Relaxed structures: Sc2GaAlO6

In Sc2GaAlO6, every Ga atom was replaced by Y, In or Bi. Each began in the structure of Sc2GaAlO6, and the atoms and the lattice relaxed within its symmetry.

Sc2GaAlO6 (R3), relaxed in LAK (VASP):
{"group": "R3", "cell": {"a": 5.14, "c": 13.892}, "sites": [["Al", "3a", 0, 0, 0.6514], ["Ga", "3a", 0, 0, 0.3525], ["O", "9b", 0.01, 0.6361, 0.9198], ["O", "9b", 0.0432, 0.3663, 0.4109], ["Sc", "3a", 0, 0, 0.1427], ["Sc", "3a", 0, 0, 0.8613]]}

Sc2YAlO6 (R3), relaxed in PBE (Quantum ESPRESSO):
{"group": "R3", "cell": {"a": 5.358, "c": 13.849}, "sites": [["Al", "3a", 0, 0, 0.3518], ["O", "9b", 0.0022, 0.6297, 0.0864], ["O", "9b", 0.08, 0.3674, 0.9226], ["Sc", "3a", 0, 0, 0.1395], ["Sc", "3a", 0, 0, 0.8525], ["Y", "3a", 0, 0, 0.6293]]}

Sc2YAlO6 (R3), relaxed in LAK (VASP):
{"group": "R3", "cell": {"a": 5.368, "c": 13.81}, "sites": [["Al", "3a", 0, 0, 0.6482], ["O", "9b", 0.0353, 0.4156, 0.41], ["O", "9b", 0.0431, 0.7045, 0.2468], ["Sc", "3a", 0, 0, 0.1485], ["Sc", "3a", 0, 0, 0.8605], ["Y", "3a", 0, 0, 0.3725]]}

Sc2InAlO6 (R3), relaxed in PBE (Quantum ESPRESSO):
{"group": "R3", "cell": {"a": 5.289, "c": 13.982}, "sites": [["Al", "3a", 0, 0, 0.6494], ["In", "3a", 0, 0, 0.3603], ["O", "9b", 0.0237, 0.2952, 0.7453], ["O", "9b", 0.034, 0.7005, 0.249], ["Sc", "3a", 0, 0, 0.1458], ["Sc", "3a", 0, 0, 0.8615]]}

Sc2InAlO6 (R3), relaxed in LAK (VASP):
{"group": "R3", "cell": {"a": 5.291, "c": 13.98}, "sites": [["Al", "3a", 0, 0, 0.3505], ["In", "3a", 0, 0, 0.6396], ["O", "9b", 0.0015, 0.6316, 0.0838], ["O", "9b", 0.0628, 0.3729, 0.9218], ["Sc", "3a", 0, 0, 0.139], ["Sc", "3a", 0, 0, 0.854]]}

Sc2BiAlO6 (R3), relaxed in PBE (Quantum ESPRESSO):
{"group": "R3", "cell": {"a": 5.432, "c": 13.912}, "sites": [["Al", "3a", 0, 0, 0.6482], ["Bi", "3a", 0, 0, 0.3726], ["O", "9b", 0.0333, 0.4342, 0.4109], ["O", "9b", 0.042, 0.7028, 0.2464], ["Sc", "3a", 0, 0, 0.1482], ["Sc", "3a", 0, 0, 0.8593]]}

Sc2BiAlO6 (R3), relaxed in LAK (VASP):
{"group": "R3", "cell": {"a": 5.442, "c": 13.871}, "sites": [["Al", "3a", 0, 0, 0.6485], ["Bi", "3a", 0, 0, 0.3741], ["O", "9b", 0.0346, 0.4362, 0.4099], ["O", "9b", 0.0457, 0.7048, 0.2464], ["Sc", "3a", 0, 0, 0.1485], ["Sc", "3a", 0, 0, 0.8598]]}

Sc2InAlO6 (R3), held on the lattice of Sc2GaAlO6, relaxed in PBE (Quantum ESPRESSO):
{"group": "R3", "cell": {"a": 5.147, "c": 13.893}, "sites": [["Al", "3a", 0, 0, 0.3498], ["In", "3a", 0, 0, 0.6395], ["O", "9b", 0.0014, 0.6319, 0.0846], ["O", "9b", 0.0635, 0.3703, 0.922], ["Sc", "3a", 0, 0, 0.1378], ["Sc", "3a", 0, 0, 0.8531]]}

Sc2InAlO6 (R3), held on the lattice of Sc2GaAlO6, relaxed in LAK (VASP):
{"group": "R3", "cell": {"a": 5.139, "c": 13.899}, "sites": [["Al", "3a", 0, 0, 0.3496], ["In", "3a", 0, 0, 0.6395], ["O", "9b", 0.0031, 0.6307, 0.084], ["O", "9b", 0.0647, 0.3714, 0.9226], ["Sc", "3a", 0, 0, 0.1384], ["Sc", "3a", 0, 0, 0.8527]]}
